Relaxed structures: Ta3V8Au

The amount of Sc in Ta3V8Au was varied, by putting it in place of one Ta atom (next to 3 Au, 1 Ta and 12 V) in cells of 36 and 24 atoms. In each cell the atoms and the lattice relaxed.

Ta3V8Au (P3m1), relaxed in r2SCAN+rVV10:
{"group": "P3m1", "cell": {"a": 5.011, "c": 8.085}, "sites": [["Au", "1a", 0, 0, 0.8735], ["Ta", "1a", 0, 0, 0.4958], ["Ta", "1b", "1/3", "2/3", 0.3731], ["Ta", "1b", "1/3", "2/3", 0.9995], ["V", "1c", "2/3", "1/3", 0.4388], ["V", "1c", "2/3", "1/3", 0.9379], ["V", "3d", 0.008, 0.504, 0.6865], ["V", "3d", 0.3329, 0.1664, 0.1832]]}

Ta3V8Au (P3m1), relaxed in HSE06:
{"group": "P3m1", "cell": {"a": 5.016, "c": 8.071}, "sites": [["Au", "1a", 0, 0, 0.873], ["Ta", "1a", 0, 0, 0.4952], ["Ta", "1b", "1/3", "2/3", 0.3722], ["Ta", "1b", "1/3", "2/3", 0], ["V", "1c", "2/3", "1/3", 0.4391], ["V", "1c", "2/3", "1/3", 0.9388], ["V", "3d", 0.0072, 0.5036, 0.687], ["V", "3d", 0.3363, 0.1681, 0.1828]]}

Ta3V8Au (P3m1), relaxed in HSE12:
{"group": "P3m1", "cell": {"a": 5.014, "c": 8.055}, "sites": [["Au", "1a", 0, 0, 0.8721], ["Ta", "1a", 0, 0, 0.4946], ["Ta", "1b", "1/3", "2/3", 0.3714], ["Ta", "1b", "1/3", "2/3", 0], ["V", "1c", "2/3", "1/3", 0.4394], ["V", "1c", "2/3", "1/3", 0.9392], ["V", "3d", 0.007, 0.5035, 0.6878], ["V", "3d", 0.3374, 0.1687, 0.1826]]}

Sc substituting for Ta (next to 3 Au, 1 Ta and 12 V) in Ta3V8Au (P3m1), 11.1% Sc, relaxed in r2SCAN:
{"group": "P31m", "cell": {"a": 8.719, "c": 8.134}, "sites": [["Au", "3c", 0, 0.3282, 0.8747], ["Sc", "1a", 0, 0, 0.9943], ["Ta", "1a", 0, 0, 0.3722], ["Ta", "2b", "1/3", "2/3", 0.0007], ["Ta", "2b", "1/3", "2/3", 0.3761], ["Ta", "3c", 0, 0.3338, 0.4958], ["V", "3c", 0, 0.4977, 0.1856], ["V", "3c", 0, 0.6599, 0.9371], ["V", "3c", 0, 0.6666, 0.4388], ["V", "3c", 0, 0.8358, 0.6773], ["V", "6d", 0.1676, 0.8303, 0.1851], ["V", "6d", 0.1703, 0.6657, 0.6874]]}

Sc substituting for Ta (next to 3 Au, 1 Ta and 12 V) in Ta3V8Au (P3m1), 11.1% Sc, relaxed in PBEsol:
{"group": "P31m", "cell": {"a": 8.659, "c": 8.072}, "sites": [["Au", "3c", 0, 0.3291, 0.8743], ["Sc", "1a", 0, 0, 0.994], ["Ta", "1a", 0, 0, 0.3724], ["Ta", "2b", "1/3", "2/3", 0.0003], ["Ta", "2b", "1/3", "2/3", 0.3761], ["Ta", "3c", 0, 0.3338, 0.4957], ["V", "3c", 0, 0.4973, 0.1855], ["V", "3c", 0, 0.6603, 0.9375], ["V", "3c", 0, 0.6666, 0.4389], ["V", "3c", 0, 0.836, 0.6783], ["V", "6d", 0.1678, 0.8309, 0.185], ["V", "6d", 0.1705, 0.666, 0.6872]]}

Sc substituting for Ta (next to 3 Au, 1 Ta and 12 V) in Ta3V8Au (P3m1), 11.1% Sc, relaxed in r2SCAN+rVV10:
{"group": "P31m", "cell": {"a": 8.694, "c": 8.11}, "sites": [["Au", "3c", 0, 0.3284, 0.8745], ["Sc", "1a", 0, 0, 0.9943], ["Ta", "1a", 0, 0, 0.3721], ["Ta", "2b", "1/3", "2/3", 0.0004], ["Ta", "2b", "1/3", "2/3", 0.376], ["Ta", "3c", 0, 0.3338, 0.4959], ["V", "3c", 0, 0.4977, 0.1853], ["V", "3c", 0, 0.6601, 0.937], ["V", "3c", 0, 0.6666, 0.4388], ["V", "3c", 0, 0.8359, 0.6779], ["V", "6d", 0.1677, 0.8305, 0.185], ["V", "6d", 0.1703, 0.6657, 0.6876]]}

Sc substituting for Ta (next to 3 Au, 1 Ta and 12 V) in Ta3V8Au (P3m1), 11.1% Sc, relaxed in HSE06:
{"group": "P31m", "cell": {"a": 8.701, "c": 8.101}, "sites": [["Au", "3c", 0, 0.3282, 0.8743], ["Sc", "1a", 0, 0, 0.9952], ["Ta", "1a", 0, 0, 0.3715], ["Ta", "2b", "1/3", "2/3", 0.0008], ["Ta", "2b", "1/3", "2/3", 0.3748], ["Ta", "3c", 0, 0.334, 0.4956], ["V", "3c", 0, 0.4995, 0.1854], ["V", "3c", 0, 0.6607, 0.9377], ["V", "3c", 0, 0.6668, 0.439], ["V", "3c", 0, 0.8351, 0.6769], ["V", "6d", 0.1664, 0.8286, 0.1853], ["V", "6d", 0.1697, 0.6653, 0.6879]]}

Sc substituting for Ta (next to 3 Au, 1 Ta and 12 V) in Ta3V8Au (P3m1), 11.1% Sc, relaxed in HSE12:
{"group": "P31m", "cell": {"a": 8.695, "c": 8.083}, "sites": [["Au", "3c", 0, 0.3282, 0.8739], ["Sc", "1a", 0, 0, 0.9959], ["Ta", "1a", 0, 0, 0.3714], ["Ta", "2b", "1/3", "2/3", 0.0006], ["Ta", "2b", "1/3", "2/3", 0.3737], ["Ta", "3c", 0, 0.3342, 0.4954], ["V", "3c", 0, 0.5003, 0.1849], ["V", "3c", 0, 0.6614, 0.9378], ["V", "3c", 0, 0.6668, 0.439], ["V", "3c", 0, 0.8347, 0.6775], ["V", "6d", 0.1661, 0.8281, 0.1855], ["V", "6d", 0.1696, 0.6652, 0.6882]]}

Sc substituting for Ta (next to 3 Au, 1 Ta and 12 V) in Ta3V8Au (P3m1), 16.7% Sc, relaxed in r2SCAN:
24
Lattice="2.5187 4.3625 0 -5.0374 0 0 0 0 16.2988" pbc="T T T"
V -1.259 2.182 1.478
V 1.259 2.182 1.478
V 0 4.362 1.478
Ta 0 0 3.023
V -2.519 1.454 3.546
Ta 0 2.908 4.009
V -3.8 0.714 5.536
V -1.237 0.714 5.536
V -2.519 2.934 5.536
Au 0 2.908 7.142
V -2.519 1.454 7.627
Sc 0 0 8.121
V -2.519 0.002 9.703
V -3.776 2.18 9.703
V -1.261 2.18 9.703
Ta 0 0 11.232
V -2.519 1.454 11.755
Ta 0 2.908 12.224
V -3.809 0.709 13.753
V -1.229 0.709 13.753
V -2.519 2.944 13.753
Au 0 2.908 15.272
V -2.519 1.454 15.789
Ta 0 0 16.293

Sc substituting for Ta (next to 3 Au, 1 Ta and 12 V) in Ta3V8Au (P3m1), 16.7% Sc, relaxed in PBEsol:
24
Lattice="2.501 4.3318 0 -5.002 0 0 0 0 16.1688" pbc="T T T"
V -1.247 2.168 1.471
V 1.247 2.168 1.471
V 0 4.328 1.471
Ta 0 0 3.003
V -2.501 1.444 3.524
Ta 0 2.888 3.981
V -3.775 0.708 5.5
V -1.227 0.708 5.5
V -2.501 2.915 5.5
Au 0 2.888 7.08
V -2.501 1.444 7.569
Sc 0 0 8.053
V -1.248 2.167 9.618
V 1.248 2.167 9.618
V 0 4.329 9.618
Ta 0 0 11.14
V -2.501 1.444 11.657
Ta 0 2.888 12.123
V -3.782 0.704 13.64
V -1.22 0.704 13.64
V -2.501 2.924 13.64
Au 0 2.888 15.15
V -2.501 1.444 15.664
Ta 0 0 16.161

Sc substituting for Ta (next to 3 Au, 1 Ta and 12 V) in Ta3V8Au (P3m1), 16.7% Sc, relaxed in r2SCAN+rVV10:
24
Lattice="2.5115 4.3501 0 -5.023 0 0 0 0 16.2486" pbc="T T T"
V -1.254 2.176 1.474
V 1.254 2.176 1.474
V 0 4.348 1.474
Ta 0 0 3.013
V -2.512 1.45 3.536
Ta 0 2.9 3.998
V -3.79 0.712 5.522
V -1.233 0.712 5.522
V -2.512 2.926 5.522
Au 0 2.9 7.118
V -2.512 1.45 7.602
Sc 0 0 8.095
V -2.512 0.001 9.671
V -3.766 2.174 9.671
V -1.257 2.174 9.671
Ta 0 0 11.196
V -2.512 1.45 11.718
Ta 0 2.9 12.187
V -3.798 0.707 13.713
V -1.225 0.707 13.713
V -2.512 2.935 13.713
Au 0 2.9 15.225
V -2.512 1.45 15.739
Ta 0 0 16.242

Sc substituting for Ta (next to 3 Au, 1 Ta and 12 V) in Ta3V8Au (P3m1), 16.7% Sc, relaxed in HSE06:
24
Lattice="2.5134 4.3533 0 -5.0267 0 0 0 0 16.241" pbc="T T T"
V -2.513 0.013 1.467
V -3.759 2.17 1.467
V -1.268 2.17 1.467
Ta 0 0 3.003
V -2.513 1.451 3.531
Ta 0 2.902 3.996
V -3.788 0.715 5.514
V -1.239 0.715 5.514
V -2.513 2.923 5.514
Au 0 2.902 7.117
V -2.513 1.451 7.603
Sc 0 0 8.097
V -2.513 0.016 9.675
V -3.756 2.169 9.675
V -1.27 2.169 9.675
Ta 0 0 11.183
V -2.513 1.451 11.717
Ta 0 2.902 12.176
V -3.797 0.71 13.711
V -1.229 0.71 13.711
V -2.513 2.934 13.711
Au 0 2.902 15.21
V -2.513 1.451 15.741
Ta 0 0 16.234

Sc substituting for Ta (next to 3 Au, 1 Ta and 12 V) in Ta3V8Au (P3m1), 16.7% Sc, relaxed in HSE12:
24
Lattice="2.5121 4.3512 0 -5.0243 0 0 0 0 16.2116" pbc="T T T"
V -2.512 0.019 1.461
V -3.752 2.166 1.461
V -1.272 2.166 1.461
Ta 0 0 2.989
V -2.512 1.45 3.522
Ta 0 2.901 3.989
V -3.784 0.716 5.502
V -1.241 0.716 5.502
V -2.512 2.918 5.502
Au 0 2.901 7.106
V -2.512 1.45 7.59
Sc 0 0 8.084
V -2.512 0.02 9.664
V -3.751 2.166 9.664
V -1.273 2.166 9.664
Ta 0 0 11.156
V -2.512 1.45 11.7
Ta 0 2.901 12.149
V -3.794 0.71 13.692
V -1.23 0.71 13.692
V -2.512 2.93 13.692
Au 0 2.901 15.176
V -2.512 1.45 15.714
Ta 0 0 16.201
